Relaxed structures: ZrAuCu

In ZrAuCu, every Au atom was replaced by Zn, Ag or Cd. Each began in the structure of ZrAuCu, and the atoms and the lattice relaxed within its symmetry.

ZrAuCu (P-6m2), relaxed in AM05+SOC (VASP):
{"group": "P-6m2", "cell": {"a": 4.453, "c": 2.859}, "sites": [["Au", "1d", "1/3", "2/3", 0.5], ["Cu", "1b", 0, 0, 0.5], ["Zr", "1e", "2/3", "1/3", 0]]}

ZrAuCu (P-6m2), relaxed in MS-PBEl (VASP):
{"group": "P-6m2", "cell": {"a": 4.456, "c": 2.924}, "sites": [["Au", "1d", "1/3", "2/3", 0.5], ["Cu", "1b", 0, 0, 0.5], ["Zr", "1e", "2/3", "1/3", 0]]}

ZrAuCu (P-6m2), relaxed in LDA (SIESTA):
{"group": "P-6m2", "cell": {"a": 4.422, "c": 2.817}, "sites": [["Au", "1d", "1/3", "2/3", 0.5], ["Cu", "1b", 0, 0, 0.5], ["Zr", "1e", "2/3", "1/3", 0]]}

ZrZnCu (P-6m2), relaxed in r2SCAN (our DFT code):
{"group": "P-6m2", "cell": {"a": 4.366, "c": 2.88}, "sites": [["Cu", "1b", 0, 0, 0.5], ["Zn", "1d", "1/3", "2/3", 0.5], ["Zr", "1e", "2/3", "1/3", 0]]}

ZrZnCu (P-6m2), relaxed in PBEsol (our DFT code):
{"group": "P-6m2", "cell": {"a": 4.345, "c": 2.832}, "sites": [["Cu", "1b", 0, 0, 0.5], ["Zn", "1d", "1/3", "2/3", 0.5], ["Zr", "1e", "2/3", "1/3", 0]]}

ZrZnCu (P-6m2), relaxed in AM05+SOC (VASP):
{"group": "P-6m2", "cell": {"a": 4.355, "c": 2.824}, "sites": [["Cu", "1b", 0, 0, 0.5], ["Zn", "1d", "1/3", "2/3", 0.5], ["Zr", "1e", "2/3", "1/3", 0]]}

ZrZnCu (P-6m2), relaxed in MS-PBEl (VASP):
{"group": "P-6m2", "cell": {"a": 4.368, "c": 2.881}, "sites": [["Cu", "1b", 0, 0, 0.5], ["Zn", "1d", "1/3", "2/3", 0.5], ["Zr", "1e", "2/3", "1/3", 0]]}

ZrZnCu (P-6m2), relaxed in r2SCAN+rVV10 (our DFT code):
{"group": "P-6m2", "cell": {"a": 4.352, "c": 2.862}, "sites": [["Cu", "1b", 0, 0, 0.5], ["Zn", "1d", "1/3", "2/3", 0.5], ["Zr", "1e", "2/3", "1/3", 0]]}

ZrZnCu (P-6m2), relaxed in LDA (SIESTA):
{"group": "P-6m2", "cell": {"a": 4.273, "c": 2.776}, "sites": [["Cu", "1b", 0, 0, 0.5], ["Zn", "1d", "1/3", "2/3", 0.5], ["Zr", "1e", "2/3", "1/3", 0]]}

ZrAgCu (P-6m2), relaxed in AM05+SOC (VASP):
{"group": "P-6m2", "cell": {"a": 4.494, "c": 2.817}, "sites": [["Ag", "1d", "1/3", "2/3", 0.5], ["Cu", "1b", 0, 0, 0.5], ["Zr", "1e", "2/3", "1/3", 0]]}

ZrAgCu (P-6m2), relaxed in MS-PBEl (VASP):
{"group": "P-6m2", "cell": {"a": 4.514, "c": 2.867}, "sites": [["Ag", "1d", "1/3", "2/3", 0.5], ["Cu", "1b", 0, 0, 0.5], ["Zr", "1e", "2/3", "1/3", 0]]}

ZrAgCu (P-6m2), relaxed in r2SCAN+rVV10 (our DFT code):
{"group": "P-6m2", "cell": {"a": 4.513, "c": 2.835}, "sites": [["Ag", "1d", "1/3", "2/3", 0.5], ["Cu", "1b", 0, 0, 0.5], ["Zr", "1e", "2/3", "1/3", 0]]}

ZrAgCu (P-6m2), relaxed in LDA (SIESTA):
{"group": "P-6m2", "cell": {"a": 4.444, "c": 2.775}, "sites": [["Ag", "1d", "1/3", "2/3", 0.5], ["Cu", "1b", 0, 0, 0.5], ["Zr", "1e", "2/3", "1/3", 0]]}

ZrCdCu (P-6m2), relaxed in PBEsol (our DFT code):
{"group": "P-6m2", "cell": {"a": 4.581, "c": 2.864}, "sites": [["Cd", "1d", "1/3", "2/3", 0.5], ["Cu", "1b", 0, 0, 0.5], ["Zr", "1e", "2/3", "1/3", 0]]}

ZrCdCu (P-6m2), relaxed in AM05+SOC (VASP):
{"group": "P-6m2", "cell": {"a": 4.59, "c": 2.865}, "sites": [["Cd", "1d", "1/3", "2/3", 0.5], ["Cu", "1b", 0, 0, 0.5], ["Zr", "1e", "2/3", "1/3", 0]]}

ZrCdCu (P-6m2), relaxed in MS-PBEl (VASP):
{"group": "P-6m2", "cell": {"a": 4.612, "c": 2.917}, "sites": [["Cd", "1d", "1/3", "2/3", 0.5], ["Cu", "1b", 0, 0, 0.5], ["Zr", "1e", "2/3", "1/3", 0]]}

ZrCdCu (P-6m2), relaxed in r2SCAN+rVV10 (our DFT code):
{"group": "P-6m2", "cell": {"a": 4.598, "c": 2.889}, "sites": [["Cd", "1d", "1/3", "2/3", 0.5], ["Cu", "1b", 0, 0, 0.5], ["Zr", "1e", "2/3", "1/3", 0]]}

ZrCdCu (P-6m2), relaxed in LDA (SIESTA):
{"group": "P-6m2", "cell": {"a": 4.519, "c": 2.824}, "sites": [["Cd", "1d", "1/3", "2/3", 0.5], ["Cu", "1b", 0, 0, 0.5], ["Zr", "1e", "2/3", "1/3", 0]]}

ZrZnCu (P-6m2), held on the lattice of ZrAuCu, relaxed in r2SCAN (our DFT code):
{"group": "P-6m2", "cell": {"a": 4.472, "c": 2.934}, "sites": [["Cu", "1b", 0, 0, 0.5], ["Zn", "1d", "1/3", "2/3", 0.5], ["Zr", "1e", "2/3", "1/3", 0]]}

ZrZnCu (P-6m2), held on the lattice of ZrAuCu, relaxed in PBEsol (our DFT code):
{"group": "P-6m2", "cell": {"a": 4.46, "c": 2.865}, "sites": [["Cu", "1b", 0, 0, 0.5], ["Zn", "1d", "1/3", "2/3", 0.5], ["Zr", "1e", "2/3", "1/3", 0]]}

ZrZnCu (P-6m2), held on the lattice of ZrAuCu, relaxed in AM05+SOC (VASP):
{"group": "P-6m2", "cell": {"a": 4.453, "c": 2.859}, "sites": [["Cu", "1b", 0, 0, 0.5], ["Zn", "1d", "1/3", "2/3", 0.5], ["Zr", "1e", "2/3", "1/3", 0]]}

ZrZnCu (P-6m2), held on the lattice of ZrAuCu, relaxed in MS-PBEl (VASP):
{"group": "P-6m2", "cell": {"a": 4.457, "c": 2.923}, "sites": [["Cu", "1b", 0, 0, 0.5], ["Zn", "1d", "1/3", "2/3", 0.5], ["Zr", "1e", "2/3", "1/3", 0]]}

ZrZnCu (P-6m2), held on the lattice of ZrAuCu, relaxed in r2SCAN+rVV10 (our DFT code):
{"group": "P-6m2", "cell": {"a": 4.455, "c": 2.921}, "sites": [["Cu", "1b", 0, 0, 0.5], ["Zn", "1d", "1/3", "2/3", 0.5], ["Zr", "1e", "2/3", "1/3", 0]]}

ZrZnCu (P-6m2), held on the lattice of ZrAuCu, relaxed in LDA (SIESTA):
{"group": "P-6m2", "cell": {"a": 4.423, "c": 2.816}, "sites": [["Cu", "1b", 0, 0, 0.5], ["Zn", "1d", "1/3", "2/3", 0.5], ["Zr", "1e", "2/3", "1/3", 0]]}
